Relaxed structures from a DFT study of interstitial Ni in ZrO2 (P42/nmc)

They can include metastable forms and reference structures, such as a clean host or a free molecule. Learned potentials proposed many of the starting structures, and made any amorphous part.

A periodic cell (NiO40Zr20, charge +2, net moment 2 μB), relaxed in DD-RSH-CAM:
61
Lattice="3.6008 7.2017 -5.2272 3.6008 7.2017 5.2272 7.2017 -3.6008 -5.2272" pbc="T T T"
O 9.92 2.744 -8.133
O 8.115 4.493 -7.614
Zr 6.319 4.467 -6.554
Zr 9.969 4.49 -6.566
O 6.306 6.217 -5.578
O 6.246 2.679 -5.518
O 9.954 2.713 -5.517
O 9.849 6.313 -5.498
O 13.616 9.908 -5.524
O 8.059 0.97 -5.047
O 4.48 4.421 -5.036
O 8.137 4.426 -5.043
O 11.683 8.152 -5.007
O 4.763 8.098 -4.729
O 7.835 8.097 -4.731
Zr 8.035 -0.741 -4
Zr 8.108 2.696 -3.953
Zr 4.447 6.125 -4.003
Zr 8.17 6.136 -3.996
Zr 8.173 10.062 -3.994
Zr 4.524 2.692 -3.863
Zr 11.71 6.401 -3.871
Zr 11.714 9.894 -3.911
Ni 6.301 8.105 -3.424
O 6.305 6.145 -3.03
O 6.303 10.07 -3.047
O 6.333 -0.959 -2.88
O 2.693 2.645 -2.902
O 6.335 2.729 -2.889
O 9.877 2.665 -2.888
O 9.869 6.368 -2.882
O 9.902 9.855 -2.906
O 8.09 0.892 -2.412
O 4.481 4.477 -2.415
O 8.12 4.505 -2.409
O 11.702 8.105 -2.389
O 8.135 11.716 -2.414
O 4.551 0.921 -2.211
O 4.687 8.095 -2.146
O 7.921 8.133 -2.149
Zr 6.281 4.478 -1.362
Zr 6.328 11.707 -1.365
Zr 2.701 0.897 -1.299
Zr 6.365 0.891 -1.335
Zr 2.695 4.523 -1.33
Zr 9.846 4.498 -1.331
Zr 9.848 8.105 -1.34
Zr 6.305 8.092 -0.838
O 2.68 2.774 -0.362
O 6.191 2.683 -0.297
O 9.959 6.278 -0.272
O 6.346 6.202 -0.202
O 6.253 9.983 -0.212
O 8.127 4.437 0.222
O 4.516 4.564 0.193
O 4.522 8.125 0.429
O 8.081 8.062 0.43
Zr 8.1 6.188 1.356
Zr 4.488 6.292 1.365
O 6.316 6.351 2.333
O 4.455 8.085 3.014

A periodic cell (NiO40Zr20, charge +1, net moment 1 μB), relaxed in DD-RSH-CAM:
61
Lattice="3.6008 7.2017 -5.2272 3.6008 7.2017 5.2272 7.2017 -3.6008 -5.2272" pbc="T T T"
O 9.869 2.693 -8.119
O 8.078 4.489 -7.602
Zr 6.297 4.482 -6.533
Zr 9.868 4.467 -6.545
O 6.387 6.275 -5.582
O 6.282 2.668 -5.522
O 9.933 2.699 -5.496
O 9.905 6.255 -5.481
O 13.588 9.906 -5.507
O 8.117 0.91 -4.965
O 8.112 4.432 -4.996
O 4.524 4.469 -4.996
O 11.675 8.132 -4.951
O 8.194 8.093 -4.889
Zr 8.176 6.187 -3.979
Zr 8.165 10.016 -4.003
Zr 8.008 -0.804 -3.892
Zr 4.508 2.691 -3.898
Zr 8.09 2.674 -3.923
Zr 4.419 6.183 -3.938
Zr 11.702 6.366 -3.881
Zr 11.678 9.911 -3.923
Ni 6.379 8.097 -3.56
O 6.294 6.154 -3.009
O 6.304 10.038 -2.992
O 6.265 -0.903 -2.86
O 2.688 2.68 -2.909
O 6.303 2.734 -2.901
O 9.875 2.666 -2.88
O 9.892 6.304 -2.866
O 9.895 9.868 -2.902
O 4.464 4.496 -2.376
O 8.121 4.496 -2.375
O 8.124 11.721 -2.378
O 4.516 0.934 -2.307
O 8.064 0.889 -2.332
O 7.992 8.083 -2.261
O 11.678 8.077 -2.331
O 4.498 8.103 -2.157
Zr 6.283 4.511 -1.373
Zr 6.307 11.716 -1.356
Zr 2.701 0.899 -1.33
Zr 6.271 0.888 -1.26
Zr 2.678 4.499 -1.309
Zr 9.85 4.507 -1.305
Zr 9.839 8.09 -1.335
Zr 6.252 8.113 -1.038
O 2.803 2.718 -0.347
O 6.285 2.74 -0.298
O 6.348 6.254 -0.27
O 9.953 6.292 -0.253
O 6.285 9.967 -0.255
O 4.534 4.561 0.224
O 8.148 4.48 0.25
O 8.078 8.088 0.334
O 4.583 8.11 0.426
O 1.084 0.903 0.464
Zr 8.077 6.258 1.317
Zr 4.481 6.295 1.351
O 6.303 6.335 2.312
O 4.471 8.077 3.01

A periodic cell (NiO40Zr20, charge +4), relaxed in DD-RSH-CAM:
61
Lattice="3.6008 7.2017 -5.2272 3.6008 7.2017 5.2272 7.2017 -3.6008 -5.2272" pbc="T T T"
O 9.825 2.756 -8.037
O 8.051 4.465 -7.619
Zr 6.21 4.323 -6.601
Zr 9.859 4.499 -6.545
O 6.334 6.277 -5.982
O 6.211 2.652 -5.462
O 9.854 6.356 -5.467
O 13.601 9.956 -5.455
O 9.958 2.74 -5.445
O 8.158 4.459 -5.067
O 8.043 0.993 -5.049
O 4.534 4.504 -5.046
O 11.714 8.177 -5.024
O 4.797 8.111 -4.779
O 7.698 8.097 -4.692
Zr 8.04 -0.738 -4.03
Zr 8.13 2.734 -3.953
Zr 8.327 6.182 -3.962
Zr 4.599 2.745 -3.863
Zr 4.299 6.208 -3.938
Zr 11.782 6.415 -3.858
Zr 11.62 9.894 -3.865
O 6.318 6.18 -3.571
Ni 6.288 7.966 -3.425
O 6.28 9.733 -2.99
O 2.754 2.703 -2.852
O 6.378 -1.048 -2.84
O 6.39 2.716 -2.822
O 9.858 2.764 -2.823
O 9.97 6.346 -2.821
O 9.806 9.837 -2.845
O 8.179 0.825 -2.444
O 4.53 4.564 -2.408
O 8.085 4.622 -2.402
O 11.695 8.122 -2.385
O 8.011 11.653 -2.449
O 4.585 0.919 -2.202
O 4.816 7.744 -2.217
O 7.916 7.824 -2.156
Zr 6.426 0.883 -1.383
Zr 9.845 4.525 -1.362
Zr 2.714 1.089 -1.339
Zr 6.297 4.427 -1.253
Zr 2.714 4.608 -1.327
Zr 9.846 8.04 -1.311
Zr 6.315 11.787 -1.24
Zr 6.344 8.124 -0.813
O 2.708 2.871 -0.282
O 6.156 2.641 -0.234
O 6.382 6.226 -0.205
O 9.95 6.265 -0.22
O 6.308 10.019 -0.163
O 8.073 4.416 0.224
O 4.544 4.598 0.192
O 4.538 8.166 0.381
O 8.091 8.084 0.451
Zr 4.486 2.889 1.207
Zr 8.08 6.184 1.361
Zr 4.457 6.355 1.361
O 6.28 6.318 2.32
O 4.482 8.145 2.968

A periodic cell (NiO40Zr20, charge +4, net moment 2 μB), relaxed in HSE06:
61
Lattice="3.6008 7.2017 -5.2272 3.6008 7.2017 5.2272 7.2017 -3.6008 -5.2272" pbc="T T T"
O 9.819 2.756 -8.028
O 8.049 4.475 -7.634
Zr 6.216 4.338 -6.591
Zr 9.853 4.5 -6.542
O 6.332 6.274 -5.976
O 9.857 6.359 -5.46
O 6.225 2.662 -5.443
O 9.954 2.737 -5.433
O 13.588 9.96 -5.447
O 8.05 0.991 -5.063
O 4.532 4.496 -5.051
O 8.154 4.458 -5.079
O 11.71 8.173 -5.036
O 7.7 8.098 -4.694
Zr 8.055 -0.739 -4.028
Zr 8.127 2.733 -3.955
Zr 8.327 6.187 -3.962
Zr 4.593 2.741 -3.857
Zr 4.294 6.207 -3.939
Zr 11.781 6.409 -3.857
Zr 11.613 9.89 -3.865
O 6.315 6.161 -3.554
Ni 6.284 7.964 -3.426
O 6.28 9.736 -2.949
O 6.387 -1.048 -2.828
O 2.751 2.703 -2.833
O 6.39 2.72 -2.81
O 9.861 2.764 -2.815
O 9.975 6.343 -2.811
O 9.802 9.831 -2.829
O 8.186 0.832 -2.46
O 8.012 11.668 -2.455
O 4.531 4.558 -2.413
O 8.081 4.617 -2.412
O 11.695 8.123 -2.395
O 4.591 0.913 -2.21
O 4.805 7.736 -2.233
O 7.928 7.815 -2.171
Zr 6.436 0.883 -1.389
Zr 9.84 4.527 -1.365
Zr 2.716 1.07 -1.335
Zr 2.714 4.601 -1.328
Zr 9.854 8.051 -1.308
Zr 6.296 4.424 -1.25
Zr 6.316 11.79 -1.239
Zr 6.344 8.138 -0.841
O 2.706 2.866 -0.265
O 6.152 2.631 -0.222
O 6.38 6.233 -0.205
O 9.948 6.264 -0.208
O 6.312 10.026 -0.147
O 8.074 4.414 0.212
O 4.541 4.601 0.185
O 1.18 0.906 0.44
O 8.098 8.088 0.434
O 4.526 8.172 0.355
Zr 4.484 2.891 1.217
Zr 8.102 6.187 1.345
Zr 4.449 6.364 1.353
O 6.288 6.327 2.318
O 4.482 8.135 2.957

A periodic cell (NiO40Zr20), relaxed in HSE06:
61
Lattice="3.6008 7.2017 -5.2272 3.6008 7.2017 5.2272 7.2017 -3.6008 -5.2272" pbc="T T T"
O 9.866 2.712 -8.11
O 8.08 4.502 -7.581
Zr 9.883 4.475 -6.554
Zr 6.302 4.466 -6.528
O 6.297 6.26 -5.607
O 6.281 2.665 -5.498
O 9.911 2.696 -5.499
O 9.893 6.255 -5.475
O 13.485 9.859 -5.502
O 8.108 0.902 -4.96
O 4.488 4.457 -4.996
O 8.083 4.453 -4.966
O 11.649 8.085 -4.954
O 8.161 8.082 -4.902
Ni 6.28 8.023 -4.059
Zr 8.039 -0.866 -3.906
Zr 4.506 2.676 -3.932
Zr 8.097 2.679 -3.912
Zr 4.429 6.211 -3.929
Zr 8.154 6.218 -3.91
Zr 11.697 6.291 -3.922
Zr 8.137 9.944 -3.931
Zr 11.684 9.882 -3.935
O 6.273 -0.917 -2.853
O 2.691 2.647 -2.938
O 9.894 2.642 -2.891
O 6.296 2.743 -2.897
O 6.29 6.202 -2.95
O 9.914 6.299 -2.853
O 9.908 9.866 -2.885
O 6.293 9.984 -2.937
O 4.459 4.488 -2.374
O 8.125 11.693 -2.376
O 4.528 0.914 -2.334
O 8.06 0.896 -2.338
O 8.128 4.485 -2.341
O 4.492 8.096 -2.273
O 8.091 8.091 -2.275
O 11.706 8.079 -2.348
Zr 2.695 0.884 -1.406
Zr 6.28 4.484 -1.358
Zr 6.308 11.683 -1.356
Zr 6.291 0.87 -1.264
Zr 2.681 4.495 -1.3
Zr 9.898 4.494 -1.266
Zr 9.898 8.088 -1.325
Zr 6.291 8.086 -1.247
O 2.701 2.703 -0.358
O 6.298 2.708 -0.284
O 6.313 6.262 -0.313
O 6.272 9.908 -0.305
O 9.891 6.31 -0.249
O 4.499 4.503 0.235
O 0.82 0.885 0.327
O 8.129 4.48 0.268
O 4.532 8.086 0.305
O 8.054 8.086 0.302
Zr 4.481 6.287 1.292
Zr 8.095 6.273 1.297
O 6.296 6.344 2.275
O 4.46 8.077 2.896

A periodic cell (NiO40Zr20, charge +4), relaxed in DD-RSH-CAM:
61
Lattice="3.6008 7.2017 -5.2272 3.6008 7.2017 5.2272 7.2017 -3.6008 -5.2272" pbc="T T T"
O 9.932 2.782 -8.125
O 8.094 4.486 -7.672
Zr 6.28 4.472 -6.599
Zr 9.925 4.487 -6.573
O 6.358 6.194 -5.629
O 6.231 2.699 -5.523
O 9.976 2.7 -5.523
O 9.827 6.354 -5.515
O 13.69 9.974 -5.52
O 8.007 0.995 -5.143
O 4.481 4.434 -5.074
O 8.199 4.405 -5.142
O 11.714 8.208 -5.081
O 4.983 8.091 -4.582
O 7.624 8.111 -4.581
Zr 8.029 -0.703 -4.075
Zr 8.18 6.104 -4.074
Zr 8.106 2.7 -4.001
Zr 4.437 6.115 -4.009
Zr 8.172 10.086 -4.009
Zr 4.564 2.71 -3.876
Zr 11.72 6.447 -3.885
Zr 11.705 9.901 -3.893
Ni 6.303 8.102 -3.321
O 6.324 6.306 -3.132
O 6.284 9.897 -3.134
O 6.37 -1.008 -2.893
O 2.723 2.65 -2.931
O 6.364 2.661 -2.878
O 9.847 2.739 -2.877
O 9.837 6.411 -2.893
O 9.878 9.819 -2.898
O 8.174 0.847 -2.518
O 4.542 4.511 -2.468
O 8.035 4.553 -2.517
O 8.067 11.69 -2.468
O 11.718 8.116 -2.446
O 4.56 0.879 -2.169
O 4.863 8.044 -2.147
O 7.744 8.161 -2.147
Zr 6.433 0.874 -1.433
Zr 2.729 4.528 -1.371
Zr 9.777 4.525 -1.434
Zr 2.704 0.9 -1.317
Zr 6.28 4.426 -1.295
Zr 9.885 8.114 -1.348
Zr 6.327 11.776 -1.296
Zr 6.303 8.101 -0.686
O 2.645 2.805 -0.404
O 6.119 2.628 -0.294
O 9.982 6.246 -0.288
O 6.369 6.175 -0.195
O 6.235 10.027 -0.197
O 8.095 4.395 0.147
O 4.523 4.565 0.154
O 4.476 8.147 0.433
O 8.13 8.055 0.432
Zr 8.088 6.154 1.344
Zr 4.444 6.289 1.349
O 6.283 6.352 2.299
O 4.447 8.125 3.059

A periodic cell (NiO40Zr20), relaxed in DD-RSH-CAM:
61
Lattice="3.6008 7.2017 -5.2272 3.6008 7.2017 5.2272 7.2017 -3.6008 -5.2272" pbc="T T T"
O 9.865 2.721 -8.124
O 8.074 4.513 -7.564
Zr 9.888 4.463 -6.564
Zr 6.305 4.474 -6.517
O 6.303 6.297 -5.588
O 6.269 2.667 -5.519
O 9.918 2.691 -5.518
O 9.905 6.234 -5.488
O 13.469 9.841 -5.529
O 8.115 0.903 -4.953
O 4.497 4.471 -4.988
O 8.075 4.455 -4.956
O 8.217 8.078 -4.889
O 11.628 8.074 -4.939
Ni 6.285 8.086 -4.027
Zr 8.03 -0.861 -3.904
Zr 4.506 2.683 -3.93
Zr 8.094 2.677 -3.909
Zr 4.434 6.225 -3.929
Zr 8.149 6.222 -3.915
Zr 11.681 6.283 -3.918
Zr 8.152 9.937 -3.932
Zr 11.695 9.875 -3.949
O 2.687 2.641 -2.951
O 6.288 6.177 -2.956
O 6.296 9.985 -2.959
O 6.27 -0.921 -2.864
O 9.897 2.625 -2.912
O 6.298 2.765 -2.92
O 9.905 6.318 -2.867
O 9.921 9.863 -2.899
O 4.45 4.481 -2.364
O 8.139 11.69 -2.368
O 4.533 0.926 -2.317
O 8.056 0.894 -2.333
O 8.136 4.481 -2.331
O 4.503 8.096 -2.271
O 8.077 8.103 -2.276
O 11.708 8.075 -2.334
Zr 2.695 0.884 -1.425
Zr 6.281 4.486 -1.374
Zr 6.312 11.675 -1.377
Zr 2.679 4.472 -1.293
Zr 9.891 8.09 -1.337
Zr 6.291 0.856 -1.243
Zr 9.895 4.49 -1.247
Zr 6.293 8.091 -1.235
O 2.696 2.671 -0.358
O 6.315 2.715 -0.298
O 6.314 6.256 -0.32
O 9.878 6.322 -0.26
O 6.274 9.912 -0.317
O 4.494 4.495 0.241
O 0.763 0.881 0.346
O 8.144 4.484 0.288
O 4.539 8.075 0.32
O 8.046 8.088 0.317
Zr 4.484 6.272 1.284
Zr 8.093 6.27 1.299
O 6.293 6.355 2.275
O 4.453 8.089 2.917

A periodic cell (NiO40Zr20, charge +1, atomic moments summing to 1 μB), relaxed in r2SCAN:
61
Lattice="3.6008 7.2017 -5.2272 3.6008 7.2017 5.2272 7.2017 -3.6008 -5.2272" pbc="T T T"
O 9.84 2.702 -8.048
O 8.074 4.524 -7.572
Zr 9.886 4.507 -6.536
Zr 6.288 4.557 -6.507
O 6.281 2.719 -5.486
O 6.285 6.409 -5.522
O 9.892 2.723 -5.442
O 9.916 6.287 -5.448
O 13.503 9.892 -5.442
O 8.092 0.933 -4.976
O 4.514 4.51 -4.995
O 8.057 4.505 -4.968
O 11.679 8.126 -4.985
O 8.198 8.101 -4.886
Ni 6.295 8.021 -4.312
Zr 4.56 2.7 -3.957
Zr 11.695 6.32 -3.961
Zr 7.993 -0.826 -3.91
Zr 8.108 2.725 -3.918
Zr 4.403 6.232 -3.86
Zr 11.678 9.911 -3.912
Zr 8.191 9.992 -3.947
Zr 8.201 6.241 -3.848
O 6.303 9.68 -3.074
O 2.706 2.64 -3.012
O 6.331 2.717 -2.862
O 6.295 6.208 -2.897
O 6.27 -0.916 -2.825
O 9.884 2.668 -2.836
O 9.955 6.276 -2.819
O 9.911 9.9 -2.845
O 8.117 0.82 -2.362
O 4.559 0.917 -2.385
O 4.464 4.493 -2.377
O 11.699 8.083 -2.373
O 8.08 11.651 -2.378
O 8.136 4.51 -2.34
O 4.474 8.029 -2.293
O 8.122 8.013 -2.301
Zr 2.711 0.956 -1.55
Zr 6.322 0.893 -1.276
Zr 2.672 4.538 -1.304
Zr 6.287 4.522 -1.333
Zr 9.907 4.517 -1.258
Zr 6.301 8.101 -1.289
Zr 9.901 8.116 -1.308
Zr 6.309 11.763 -1.295
O 2.701 2.723 -0.426
O 6.287 9.931 -0.378
O 6.291 2.723 -0.254
O 6.329 6.291 -0.27
O 9.893 6.328 -0.218
O 4.503 4.539 0.229
O 8.12 4.495 0.261
O 4.531 8.1 0.274
O 8.08 8.109 0.27
O 0.791 0.908 0.355
Zr 4.465 6.325 1.3
Zr 8.084 6.289 1.29
O 6.283 6.306 2.323
O 4.459 8.067 2.856
